Relaxed structures: SnBr2

One point defect at a time was put into SnBr2: Br vacancy (1-fold site); Sn vacancy. The perfect cell has 24 atoms. Its lattice was held, and the atoms relaxed.

SnBr2 (Pnma), relaxed in rev-vdW-DF2 (VASP):
{"group": "Pnma", "cell": {"a": 8.466, "b": 4.201, "c": 10.46}, "sites": [["Br", "4c", 0.0128, 0.25, 0.3191], ["Br", "4c", 0.1697, 0.75, 0.051], ["Sn", "4c", 0.1344, 0.25, 0.8334]]}

A neutral Sn vacancy in SnBr2 (Pnma), 24-atom cell, relaxed in rev-vdW-DF2 (VASP):
23
Lattice="0 -8.4015 0 8.4662 0 0 0 4.2007 10.4598" pbc="T T T"
Br 7.025 -5.161 0.57
Br 7.025 -1.14 0.57
Sn 1.239 -5.166 1.546
Sn 1.239 -1.135 1.546
Br 4.171 -7.351 2.052
Br 4.235 -3.151 2.144
Sn 5.851 -5.338 3.281
Br 8.409 -3.151 3.295
Sn 5.851 -0.964 3.281
Br 8.318 1.05 3.372
Br 2.657 -5.018 5.159
Br 2.657 -1.283 5.159
Br 5.397 1.05 5.621
Br 6.057 -3.151 5.681
Sn 3.664 -3.151 6.611
Br 8.292 -5.404 7.37
Br 8.292 -0.897 7.37
Sn 6.472 1.05 8.144
Br 4.212 -4.962 8.473
Br 4.212 -1.339 8.473
Sn 7.168 -3.151 8.842
Br 1.374 -3.151 9.924
Br 1.597 1.05 10.054
